Relaxed structures: Rb2Ni3S4

Films of Rb2Ni3S4 with (110) faces were cut to different thicknesses. Each has the bulk's composition, and bare surfaces. The in-plane lattice was held at the bulk's, and all atoms relaxed.

Rb2Ni3S4 (Fmmm), relaxed in r2SCAN:
{"group": "Fmmm", "cell": {"a": 5.865, "b": 9.934, "c": 13.805}, "sites": [["Ni", "4a", 0, 0, 0], ["Ni", "8e", 0.25, 0.25, 0], ["Rb", "8i", 0, 0, 0.3382], ["S", "16m", 0, 0.1677, 0.1037]]}

The (110) surface of Rb2Ni3S4 (Fmmm), 5.0 Å film, relaxed in r2SCAN:
18
Lattice="13.8168 0 0 0 5.7682 0 0 0 17.1796" pbc="T T F"
Ni 0 2.1 5.971
Rb 3.842 4.979 6.907
Rb 9.975 4.979 6.907
S 1.426 2.099 7.438
S 12.39 2.099 7.438
S 5.436 2.093 8.055
S 8.381 2.093 8.055
Ni 0 0.654 8.379
Ni 0 3.544 8.38
Ni 6.908 0.654 8.8
Ni 6.908 3.532 8.8
S 1.472 4.983 9.125
S 12.345 4.983 9.125
S 5.482 4.977 9.742
S 8.335 4.977 9.742
Rb 3.067 2.098 10.272
Rb 10.75 2.098 10.272
Ni 6.908 4.977 11.209

The (110) surface of Rb2Ni3S4 (Fmmm), 5.0 Å film, relaxed in PBEsol:
18
Lattice="13.6064 0 0 0 5.72 0 0 0 17.1796" pbc="T T F"
Ni 0 2.068 6.059
Rb 3.714 4.941 6.902
Rb 9.892 4.941 6.902
S 1.43 2.07 7.513
S 12.176 2.07 7.513
S 5.355 2.087 8
S 8.251 2.087 8
Ni 0 0.657 8.451
Ni 0 3.484 8.45
Ni 6.803 0.64 8.728
Ni 6.803 3.533 8.729
S 1.448 4.931 9.179
S 12.158 4.931 9.179
S 5.373 4.947 9.667
S 8.234 4.947 9.667
Rb 3.089 2.076 10.277
Rb 10.517 2.076 10.277
Ni 6.803 4.949 11.121

The (110) surface of Rb2Ni3S4 (Fmmm), 7.5 Å film, spin-polarized, relaxed in r2SCAN:
27
Lattice="13.8168 0 0 0 5.7682 0 0 0 19.6814" pbc="T T F"
S 5.456 2.814 6.634
S 8.361 2.814 6.634
Rb 2.579 4.404 7.224
Rb 11.238 4.404 7.224
Ni 6.908 1.337 7.272
Ni 6.908 4.294 7.272
Ni 0 1.395 7.645
S 5.471 5.704 8.168
S 8.346 5.704 8.168
S 1.542 1.365 9.035
S 12.275 1.365 9.035
Ni 0 2.795 9.841
Rb 4.742 2.795 9.841
Rb 9.075 2.795 9.841
Ni 0 5.679 9.841
Ni 6.908 5.679 9.841
S 1.542 4.224 10.646
S 12.275 4.224 10.646
S 5.471 5.654 11.513
S 8.346 5.654 11.513
Ni 0 4.195 12.036
Ni 6.908 1.295 12.41
Ni 6.908 4.253 12.409
Rb 2.579 1.186 12.457
Rb 11.238 1.186 12.457
S 5.456 2.776 13.048
S 8.361 2.776 13.048

The (110) surface of Rb2Ni3S4 (Fmmm), 7.5 Å film, spin-polarized, relaxed in PBEsol (doubtful):
27
Lattice="13.6064 0 0 0 5.72 0 0 0 19.6814" pbc="T T F"
S 5.373 2.803 6.7
S 8.234 2.803 6.7
Ni 6.803 1.303 7.304
Rb 2.457 4.33 7.251
Ni 6.803 4.307 7.296
Rb 11.15 4.33 7.251
Ni 0 1.375 7.722
S 5.361 5.663 8.19
S 8.245 5.663 8.19
S 1.547 1.349 9.06
S 12.059 1.349 9.06
Ni 0 2.771 9.841
Rb 4.665 2.771 9.841
Rb 8.941 2.771 9.841
Ni 0 5.631 9.841
Ni 6.803 5.631 9.841
S 1.547 4.194 10.621
S 12.059 4.194 10.621
S 5.361 5.6 11.491
S 8.245 5.6 11.491
Ni 0 4.168 11.96
Rb 2.457 1.213 12.43
Ni 6.803 1.236 12.386
Rb 11.15 1.213 12.43
Ni 6.803 4.24 12.377
S 5.373 2.74 12.982
S 8.234 2.74 12.982

The (110) surface of Rb2Ni3S4 (Fmmm), 10.0 Å film, relaxed in r2SCAN:
36
Lattice="13.8168 0 0 0 5.7682 0 0 0 22.1833" pbc="T T F"
S 5.462 2.753 6.906
S 8.355 2.753 6.906
Rb 2.653 4.442 7.124
Rb 11.163 4.442 7.124
Ni 0 1.477 7.324
Ni 6.908 1.246 7.511
Ni 6.908 4.272 7.495
S 5.478 5.643 8.456
S 8.339 5.643 8.456
S 1.526 1.45 8.705
S 12.291 1.45 8.705
Ni 0 2.882 9.536
Ni 0 5.761 9.524
Rb 4.705 2.763 10.063
Rb 9.111 2.763 10.063
Ni 6.908 5.606 10.132
S 1.436 4.314 10.371
S 12.381 4.314 10.371
S 5.472 5.557 11.812
S 8.345 5.557 11.812
Rb 2.203 1.34 12.12
Rb 11.614 1.34 12.12
Ni 0 4.265 12.051
Ni 6.908 1.221 12.647
Ni 6.908 4.11 12.659
S 5.382 2.653 13.479
S 8.435 2.653 13.479
S 1.431 4.228 13.728
S 12.386 4.228 13.728
Ni 0 2.857 14.672
Ni 0 5.599 14.688
Ni 6.908 2.626 14.859
Rb 4.255 5.429 15.059
Rb 9.562 5.429 15.059
S 1.447 1.35 15.278
S 12.37 1.35 15.278

The (110) surface of Rb2Ni3S4 (Fmmm), 10.0 Å film, relaxed in PBEsol:
36
Lattice="13.6064 0 0 0 5.72 0 0 0 22.1833" pbc="T T F"
S 5.38 2.776 6.942
S 8.227 2.776 6.942
Rb 2.552 4.394 7.174
Rb 11.055 4.394 7.174
Ni 0 1.481 7.54
Ni 6.803 4.294 7.519
Ni 6.803 1.268 7.555
S 5.373 5.634 8.465
S 8.233 5.634 8.465
S 1.58 1.428 8.825
S 12.026 1.428 8.825
Ni 0 2.867 9.608
Ni 0 5.686 9.55
Rb 4.642 2.758 10.065
Rb 8.965 2.758 10.065
Ni 6.803 5.65 10.133
S 1.44 4.28 10.412
S 12.166 4.28 10.412
S 5.363 5.509 11.771
S 8.243 5.509 11.771
Rb 2.161 1.31 12.118
Rb 11.445 1.31 12.118
Ni 0 4.139 12.051
Ni 6.803 1.202 12.576
Ni 6.803 4.103 12.633
S 5.223 2.64 13.359
S 8.383 2.64 13.359
S 1.43 4.155 13.719
S 12.176 4.155 13.719
Ni 6.803 2.587 14.643
Ni 0 2.801 14.628
Ni 0 5.494 14.665
Rb 4.251 5.395 15.009
Rb 9.355 5.395 15.009
S 1.423 1.292 15.242
S 12.183 1.292 15.242
